Relaxed structures: Al3P2As

Shear strain was applied to Al3P2As between [1-100] and [11-20]. The strain is the decrease of the right angle between them, in hundredths of a radian. Indices refer to the conventional cell of the ordered crystal (P3m1). On the cubic axes of the simpler crystal in which P and As aren't told apart, [11-20] is of the type <110> and [1-100] is of the type <211>. Only the atoms relaxed in the strained cells.

Al3P2As (P3m1), relaxed in LDA:
{"group": "P3m1", "cell": {"a": 3.888, "c": 9.522}, "sites": [["Al", "1a", 0, 0, 0], ["Al", "1b", "1/3", "2/3", 0.6729], ["Al", "1c", "2/3", "1/3", 0.327], ["As", "1b", "1/3", "2/3", 0.4175], ["P", "1a", 0, 0, 0.7526], ["P", "1c", "2/3", "1/3", 0.0799]]}

Al3P2As (P3m1), +2.25% shear strain between [1-100] and [11-20], relaxed in LDA:
6
Lattice="3.3888 1.9818 0 -3.3451 1.906 0 0 0 9.5217" pbc="T T T"
Al 0 0.007 0
P 1.144 1.948 0.761
Al 1.144 1.964 3.114
As -1.1 1.922 3.976
Al -1.101 1.94 6.407
P 0.044 3.882 7.166

Al3P2As (P3m1), +4.5% shear strain between [1-100] and [11-20], relaxed in LDA:
6
Lattice="3.4107 2.0197 0 -3.3232 1.8682 0 0 0 9.5217" pbc="T T T"
Al 0 0.013 0
P 1.167 1.953 0.761
Al 1.166 1.985 3.114
As -1.078 1.9 3.976
Al -1.079 1.936 6.407
P 0.088 3.876 7.167

Al3P2As (P3m1), +6.75% shear strain between [1-100] and [11-20], relaxed in LDA:
6
Lattice="3.4326 2.0576 0 -3.3014 1.8303 0 0 0 9.5217" pbc="T T T"
Al -0.001 0.02 0
P 1.189 1.957 0.761
Al 1.187 2.005 3.113
As -1.055 1.878 3.976
Al -1.059 1.933 6.407
P 0.132 3.87 7.167
